Relaxed structures: YScAsTe

Films of YScAsTe with (11-20) faces were cut to different thicknesses. Each has the bulk's composition, and bare surfaces. Indices refer to the conventional cell of the ordered crystal (R3m). The in-plane lattice was held at the bulk's, and all atoms relaxed.

YScAsTe (R3m), relaxed in PBEsol:
{"group": "R3m", "cell": {"a": 3.985, "c": 20.944}, "sites": [["As", "3a", 0, 0, 0.5873], ["Sc", "3a", 0, 0, 0.1895], ["Te", "3a", 0, 0, 0.7663], ["Y", "3a", 0, 0, 0.0002]]}

YScAsTe (R3m), relaxed in r2SCAN+D3(BJ)-ATM:
{"group": "R3m", "cell": {"a": 4.021, "c": 21.108}, "sites": [["As", "3a", 0, 0, 0.5873], ["Sc", "3a", 0, 0, 0.1898], ["Te", "3a", 0, 0, 0.7663], ["Y", "3a", 0, 0, 0.9999]]}

The (11-20) surface of YScAsTe (R3m), 4.0 Å film, relaxed in r2SCAN:
8
Lattice="7.4392 -0.0044 0 -2.1908 6.6469 0 0 0 14.9926" pbc="T T F"
Te 3.628 4.475 5.918
As -0.177 6.119 6.5
Sc 2.838 1.873 7.099
Y 7.055 0.529 7.309
Y 5.96 3.852 7.683
Sc 1.743 5.197 7.894
As 0.919 2.795 8.492
Te 4.723 1.151 9.075

The (11-20) surface of YScAsTe (R3m), 4.0 Å film, relaxed in PBEsol:
8
Lattice="7.3508 0.0005 0 -2.1605 6.555 0 0 0 14.9926" pbc="T T F"
Te 3.624 4.407 5.926
As -0.19 6.006 6.54
Sc 2.834 1.831 7.104
Y 6.926 0.583 7.166
Y 5.846 3.861 7.827
Sc 1.754 5.109 7.889
As 0.891 2.728 8.452
Te 4.704 1.13 9.066

The (11-20) surface of YScAsTe (R3m), 4.0 Å film, relaxed in r2SCAN+D3(BJ)-ATM:
8
Lattice="7.409 -0.0024 0 -2.1802 6.6146 0 0 0 14.9926" pbc="T T F"
Te 3.62 4.447 5.908
As -0.175 6.084 6.495
Sc 2.835 1.861 7.102
Y 7.014 0.545 7.274
Y 5.924 3.852 7.719
Sc 1.745 5.168 7.891
As 0.915 2.777 8.498
Te 4.71 1.14 9.085

The (11-20) surface of YScAsTe (R3m), 6.0 Å film, relaxed in r2SCAN:
12
Lattice="7.4392 -0.0044 0 -2.1908 6.6469 0 0 0 16.9852" pbc="T T F"
Te 3.486 4.69 6.251
As -0.178 6.179 6.366
Y -1.17 3.652 6.667
Sc 2.629 1.99 6.81
Te 4.861 1.462 8.493
As 0.79 2.68 8.493
Sc 1.385 5.358 8.493
Y 5.302 6.444 8.493
Sc 2.629 1.99 10.176
Y -1.17 3.652 10.319
As -0.178 6.179 10.619
Te 3.486 4.69 10.734

The (11-20) surface of YScAsTe (R3m), 6.0 Å film, relaxed in PBEsol:
12
Lattice="7.3508 0.0005 0 -2.1605 6.555 0 0 0 16.9852" pbc="T T F"
Te 3.455 4.666 6.321
As -0.17 6.078 6.371
Y -1.149 3.568 6.649
Sc 2.593 1.973 6.833
Te 4.808 1.46 8.493
As 0.757 2.642 8.493
Sc 1.379 5.286 8.493
Y 5.238 6.354 8.493
Sc 2.593 1.973 10.152
Y -1.149 3.568 10.336
As -0.17 6.078 10.615
Te 3.455 4.666 10.665

The (11-20) surface of YScAsTe (R3m), 6.0 Å film, relaxed in r2SCAN+D3(BJ)-ATM:
12
Lattice="7.409 -0.0024 0 -2.1802 6.6146 0 0 0 16.9852" pbc="T T F"
Te 3.473 4.681 6.255
As -0.176 6.147 6.363
Y -1.162 3.622 6.66
Sc 2.619 1.985 6.808
Te 4.841 1.457 8.493
As 0.787 2.665 8.493
Sc 1.38 5.334 8.493
Y 5.28 6.41 8.493
Sc 2.619 1.985 10.177
Y -1.162 3.622 10.326
As -0.176 6.147 10.622
Te 3.473 4.681 10.73

The (11-20) surface of YScAsTe (R3m), 8.0 Å film, relaxed in r2SCAN:
16
Lattice="7.4392 -0.0044 0 -2.1908 6.6469 0 0 0 18.9778" pbc="T T F"
Te 3.502 4.699 6.211
As -0.196 6.187 6.357
Y -1.186 3.643 6.723
Sc 2.635 2.01 6.832
Sc 1.404 5.34 8.371
Y -2.162 6.584 8.442
Te 4.779 1.475 8.525
As 0.845 2.709 8.495
Y -1.067 3.261 10.535
Te 3.683 4.799 10.453
As -0.251 6.032 10.483
Sc 2.499 2.016 10.607
Sc 1.539 5.334 12.145
Y -0.09 0.319 12.255
As 0.9 2.863 12.621
Te 4.597 1.376 12.767

The (11-20) surface of YScAsTe (R3m), 8.0 Å film, relaxed in PBEsol:
16
Lattice="7.3508 0.0005 0 -2.1605 6.555 0 0 0 18.9778" pbc="T T F"
Te 3.478 4.673 6.299
As -0.182 6.08 6.372
Y -1.155 3.548 6.745
Sc 2.596 1.992 6.876
Sc 1.406 5.273 8.396
Y 5.201 6.496 8.411
As 0.816 2.673 8.538
Te 4.717 1.475 8.564
Te 3.637 4.752 10.414
As -0.265 5.951 10.44
Sc 2.486 1.995 10.582
Y 6.281 3.218 10.567
Sc 1.516 5.269 12.102
Y -0.075 0.27 12.233
As 0.899 2.803 12.605
Te 4.558 1.395 12.678

The (11-20) surface of YScAsTe (R3m), 8.0 Å film, relaxed in r2SCAN+D3(BJ)-ATM:
16
Lattice="7.409 -0.0024 0 -2.1802 6.6146 0 0 0 18.9778" pbc="T T F"
Te 3.491 4.69 6.222
As -0.193 6.154 6.356
Y -1.175 3.611 6.722
Sc 2.623 2.005 6.837
Sc 1.402 5.316 8.376
Y -2.156 6.55 8.437
Te 4.757 1.473 8.534
As 0.84 2.695 8.504
Te 3.667 4.78 10.444
Y -1.066 3.243 10.541
As -0.25 6.002 10.474
Sc 2.492 2.009 10.602
Sc 1.533 5.312 12.141
Y -0.085 0.303 12.255
As 0.897 2.847 12.621
Te 4.581 1.383 12.756

The (11-20) surface of YScAsTe (R3m), 10.0 Å film, relaxed in r2SCAN:
20
Lattice="7.4392 -0.0044 0 -2.1908 6.6469 0 0 0 20.9704" pbc="T T F"
Te 3.498 4.692 6.204
As -0.189 6.181 6.363
Y -1.183 3.636 6.692
Sc 2.619 2.009 6.842
Sc 1.414 5.362 8.409
Y -2.151 6.533 8.439
Te 4.805 1.492 8.481
As 0.813 2.712 8.502
Sc 2.511 2.03 10.485
Y -1.113 3.421 10.485
Te 3.577 4.842 10.485
As -0.178 6.09 10.485
Te 4.805 1.492 12.49
As 0.813 2.712 12.468
Y -2.151 6.533 12.532
Sc 1.414 5.362 12.562
Sc 2.619 2.009 14.128
Y -1.183 3.636 14.278
As -0.189 6.181 14.607
Te 3.498 4.692 14.766

The (11-20) surface of YScAsTe (R3m), 10.0 Å film, relaxed in PBEsol:
20
Lattice="7.3508 0.0005 0 -2.1605 6.555 0 0 0 20.9704" pbc="T T F"
Te 3.474 4.674 6.308
As -0.176 6.08 6.399
Y -1.157 3.552 6.722
Sc 2.588 1.993 6.879
Sc 1.414 5.293 8.447
Te 4.739 1.48 8.526
As 0.794 2.677 8.531
Y 5.217 6.451 8.458
Sc 2.488 2.002 10.485
Y 6.245 3.349 10.485
Te 3.539 4.779 10.485
As -0.188 5.991 10.485
Te 4.739 1.48 12.445
As 0.794 2.677 12.439
Sc 1.414 5.293 12.523
Y 5.217 6.451 12.512
Sc 2.588 1.993 14.091
Y -1.157 3.552 14.248
As -0.176 6.08 14.572
Te 3.474 4.674 14.663

The (11-20) surface of YScAsTe (R3m), 10.0 Å film, relaxed in r2SCAN+D3(BJ)-ATM:
20
Lattice="7.409 -0.0024 0 -2.1802 6.6146 0 0 0 20.9704" pbc="T T F"
Te 3.487 4.684 6.22
As -0.185 6.15 6.368
Y -1.173 3.606 6.694
Sc 2.609 2.004 6.848
Sc 1.412 5.338 8.419
Y 5.265 6.498 8.442
Te 4.783 1.487 8.493
As 0.81 2.698 8.511
Sc 2.505 2.021 10.485
Y -1.11 3.399 10.485
Te 3.563 4.821 10.485
As -0.179 6.058 10.485
Te 4.783 1.487 12.477
As 0.81 2.698 12.46
Y 5.265 6.498 12.528
Sc 1.412 5.338 12.552
Sc 2.609 2.004 14.122
Y -1.173 3.606 14.276
As -0.185 6.15 14.602
Te 3.487 4.684 14.75
